Orthorhombic CdSbSnBr from first principles

The starting structure is that of InS (Pnnm), with S replaced by equal parts of Sb and Br and In replaced by equal parts of Cd and Sn in one ordered arrangement.

Method
We optimised the atoms and lattice with plane-wave PBEsol in VASP, keeping the symmetry. For comparison we relaxed it with the machine-learned potential SevenNet-l3i5.

Computing times, on virtual CPUs of a shared Intel Xeon (Granite Rapids) server
Method | k-points | One run
PBEsol (VASP) | 10×3×9 | not given
r2SCAN (our DFT code) | 10×3×9 | 3 min on 1 CPU
SevenNet-l3i5 | n/a | under 1 s on 1 CPU
One run is the wall time to compute the 8-atom cell from scratch, at fixed geometry with those k-points, plus any analysis of its bands, orbitals and charges, which differs between methods.

A machine-learned potential finds that this structure, once disturbed, distorts and gains at least 20 meV per atom. The density of states is a broadened average over interpolated bands, and can be 20% or more from the value at the Fermi level itself. The formation energy's elemental references include the Br2 molecule. The k-mesh alone can make changes of about 3% in the density of states, so its trend here is hardly resolved.

Properties
Property | PBEsol | SevenNet-l3i5
Formation energy (eV/atom) | −0.257 | −0.266
Volume per atom (Å³) | 27.35 | 29.89
Density of states at E_F (states/eV per atom) | 0.27 | n/a

It has no band gap in PBEsol.

Stability
At 0 K, SevenNet-l3i5 finds it unstable, with imaginary vibration at the zone centre (down to 34i cm⁻¹).

Structure
Orthorhombic, Pmmn (No. 59, origin choice 1), with a = 4.085 Å, b = 4.252 Å, c = 12.593 Å
Br 2a (0, 0, 0.9047)
Cd 2b (0, 1/2, 0.4028)
Sn 2a (0, 0, 0.1788)
Sb 2b (1/2, 0, 0.3631)